Relaxed structures: Sb2Se2Te

In Sb2Se2Te, one Sb atom in 14 was replaced by Mg or Ag. All runs used one cell of 35 atoms, in which the atoms and the lattice relaxed.

Sb2Se2Te (R-3m), relaxed in rVV10 (our DFT code):
{"group": "R-3m", "cell": {"a": 4.219, "c": 29.482}, "sites": [["Sb", "6c", 0, 0, 0.4047], ["Se", "6c", 0, 0, 0.2106], ["Te", "3a", 0, 0, 0]]}

Sb2Se2Te (R-3m), relaxed in HSE06+D3(BJ) (VASP):
{"group": "R-3m", "cell": {"a": 4.037, "c": 28.561}, "sites": [["Sb", "6c", 0, 0, 0.4043], ["Se", "6c", 0, 0, 0.2102], ["Te", "3a", 0, 0, 0]]}

Mg substituting for Sb in Sb2Se2Te (R-3m), 1 in 14, relaxed in rVV10 (our DFT code):
{"group": "R3", "cell": {"a": 11.1, "c": 29.361}, "sites": [["Mg", "3a", 0, 0, 0.9789], ["Sb", "3a", 0, 0, 0.1656], ["Sb", "9b", 0.0462, 0.2398, 0.8319], ["Sb", "9b", 0.0515, 0.2451, 0.6429], ["Sb", "9b", 0.1392, 0.71, 0.1689], ["Sb", "9b", 0.1411, 0.7149, 0.9771], ["Se", "3a", 0, 0, 0.3623], ["Se", "3a", 0, 0, 0.7797], ["Se", "9b", 0.0467, 0.2373, 0.449], ["Se", "9b", 0.0468, 0.2319, 0.0248], ["Se", "9b", 0.1401, 0.7128, 0.3619], ["Se", "9b", 0.1458, 0.7173, 0.7807], ["Te", "3a", 0, 0, 0.5696], ["Te", "9b", 0.0464, 0.2378, 0.2374], ["Te", "9b", 0.1484, 0.713, 0.5733]]}

Mg substituting for Sb in Sb2Se2Te (R-3m), 1 in 14, relaxed in r2SCAN+D3(BJ) (VASP):
{"group": "R3", "cell": {"a": 10.803, "c": 29.656}, "sites": [["Mg", "3a", 0, 0, 0.3101], ["Sb", "3a", 0, 0, 0.1168], ["Sb", "9b", 0.0435, 0.8062, 0.7817], ["Sb", "9b", 0.0499, 0.8091, 0.9775], ["Sb", "9b", 0.141, 0.4271, 0.1185], ["Sb", "9b", 0.1413, 0.4224, 0.3112], ["Se", "3a", 0, 0, 0.5035], ["Se", "3a", 0, 0, 0.9265], ["Se", "9b", 0.0439, 0.8051, 0.5935], ["Se", "9b", 0.0529, 0.8126, 0.168], ["Se", "9b", 0.142, 0.4287, 0.5003], ["Se", "9b", 0.1468, 0.4337, 0.9307], ["Te", "3a", 0, 0, 0.7162], ["Te", "9b", 0.0463, 0.8134, 0.3791], ["Te", "9b", 0.1417, 0.429, 0.7151]]}

Mg substituting for Sb in Sb2Se2Te (R-3m), 1 in 14, relaxed in HSE06+D3(BJ) (VASP):
{"group": "R3", "cell": {"a": 10.603, "c": 28.492}, "sites": [["Mg", "3a", 0, 0, 0.3099], ["Sb", "3a", 0, 0, 0.1192], ["Sb", "9b", 0.0449, 0.8073, 0.7835], ["Sb", "9b", 0.049, 0.8086, 0.9757], ["Sb", "9b", 0.1402, 0.4233, 0.3095], ["Sb", "9b", 0.1415, 0.4277, 0.1195], ["Se", "3a", 0, 0, 0.5064], ["Se", "3a", 0, 0, 0.9229], ["Se", "9b", 0.0461, 0.8074, 0.5899], ["Se", "9b", 0.0505, 0.8121, 0.1721], ["Se", "9b", 0.1429, 0.4287, 0.5037], ["Se", "9b", 0.148, 0.4344, 0.9272], ["Te", "3a", 0, 0, 0.7156], ["Te", "9b", 0.0465, 0.8137, 0.3794], ["Te", "9b", 0.1418, 0.4294, 0.7148]]}

Ag substituting for Sb in Sb2Se2Te (R-3m), 1 in 14, relaxed in rVV10 (our DFT code):
{"group": "R3", "cell": {"a": 11.105, "c": 29.139}, "sites": [["Ag", "3a", 0, 0, 0.6912], ["Sb", "3a", 0, 0, 0.8783], ["Sb", "9b", 0.0457, 0.2388, 0.5466], ["Sb", "9b", 0.0459, 0.2422, 0.3583], ["Sb", "9b", 0.1363, 0.7068, 0.8827], ["Sb", "9b", 0.1434, 0.7179, 0.692], ["Se", "3a", 0, 0, 0.0772], ["Se", "3a", 0, 0, 0.494], ["Se", "9b", 0.0475, 0.2382, 0.7408], ["Se", "9b", 0.0476, 0.2375, 0.1619], ["Se", "9b", 0.1398, 0.7122, 0.077], ["Se", "9b", 0.1463, 0.7178, 0.4941], ["Te", "3a", 0, 0, 0.2835], ["Te", "9b", 0.0461, 0.2372, 0.9518], ["Te", "9b", 0.1467, 0.7129, 0.2867]]}

Ag substituting for Sb in Sb2Se2Te (R-3m), 1 in 14, relaxed in r2SCAN+D3(BJ) (VASP):
{"group": "R3", "cell": {"a": 10.8, "c": 29.464}, "sites": [["Ag", "3a", 0, 0, 0.4463], ["Sb", "3a", 0, 0, 0.26], ["Sb", "9b", 0.0348, 0.7991, 0.9241], ["Sb", "9b", 0.0534, 0.8123, 0.1212], ["Sb", "9b", 0.1398, 0.4251, 0.4527], ["Sb", "9b", 0.1405, 0.4274, 0.2624], ["Se", "3a", 0, 0, 0.0699], ["Se", "3a", 0, 0, 0.6477], ["Se", "9b", 0.0429, 0.8041, 0.7358], ["Se", "9b", 0.0549, 0.8161, 0.3119], ["Se", "9b", 0.1366, 0.4216, 0.0716], ["Se", "9b", 0.1439, 0.4262, 0.6444], ["Te", "3a", 0, 0, 0.8603], ["Te", "9b", 0.0469, 0.8137, 0.523], ["Te", "9b", 0.1409, 0.4279, 0.8581]]}

Ag substituting for Sb in Sb2Se2Te (R-3m), 1 in 14, relaxed in HSE06+D3(BJ) (VASP):
{"group": "R3", "cell": {"a": 10.581, "c": 28.347}, "sites": [["Ag", "3a", 0, 0, 0.6952], ["Sb", "3a", 0, 0, 0.8788], ["Sb", "9b", 0.0452, 0.2385, 0.5465], ["Sb", "9b", 0.0463, 0.2416, 0.3576], ["Sb", "9b", 0.1348, 0.7057, 0.8837], ["Sb", "9b", 0.1438, 0.718, 0.6909], ["Se", "3a", 0, 0, 0.077], ["Se", "3a", 0, 0, 0.4929], ["Se", "9b", 0.0481, 0.2433, 0.7421], ["Se", "9b", 0.0514, 0.2387, 0.1619], ["Se", "9b", 0.1403, 0.711, 0.0771], ["Se", "9b", 0.1465, 0.7174, 0.493], ["Te", "3a", 0, 0, 0.2837], ["Te", "9b", 0.0449, 0.2357, 0.9518], ["Te", "9b", 0.1475, 0.7132, 0.2862]]}
